Crystal record: Y6ZnGaC2 (Fm-3m)

Y6ZnGaC2 was built from Y3GaC (Pm-3m) by making a 1 + 1 superlattice of Ga and Al (111) planes (on the ordered crystal's own axes), then replacing Al by Zn.

Method
PBEsol: plane-wave DFT (VASP), gave the structure
PET-MAD-S 1.6: machine-learned potential, relaxed for itself

Computing times, on virtual CPUs of a shared Intel Xeon server
Method | k-points | One run
PBEsol (VASP) | 6×6×6 | 3.3 min on 1 CPU
PET-MAD-S 1.6 | n/a | under 1 s on 1 CPU
One run is the wall time to compute the 10-atom cell from scratch, at fixed geometry with those k-points, plus any analysis of its bands, orbitals and charges, which differs between methods.

A machine-learned potential finds that this structure, once disturbed, distorts and gains at least 28 meV per atom. The formation energy's elemental references include diamond-cubic C. The density of states is a broadened average over interpolated bands, and can be 20% or more from the value at the Fermi level itself.

Properties
Property | PBEsol | PET-MAD-S 1.6
Formation energy (eV/atom) | −0.385 | −0.514
Volume per atom (Å³) | 22.31 | 22.97
Bulk modulus (GPa) | 79 | 85
Density of states at E_F (states/eV per atom) | 1.17 | n/a
Shear modulus (GPa) | 50 | 57
Debye temperature from elasticity (K) | 366 | 391

It has no band gap in PBEsol, and the states at the Fermi level are mainly Y d and Y p.

Stability
At 0 K, PET-MAD-S 1.6 finds it unstable, with imaginary vibration at the zone centre (down to 60i cm⁻¹).

Structure
The crystal is cubic (Fm-3m). Its primitive cell in POSCAR format:
Y6ZnGaC2
1.0
3.4041 5.8961 0
6.8082 0 0
3.4041 1.9654 -5.5589
C Zn Ga Y
2 1 1 6
Direct
0.75 0.75 0.75
0.25 0.25 0.25
0 0 0
0.5 0.5 0.5
0 0.5 0
0.5 0 0.5
0.5 0.5 0
0 0 0.5
0.5 0 0
0 0.5 0.5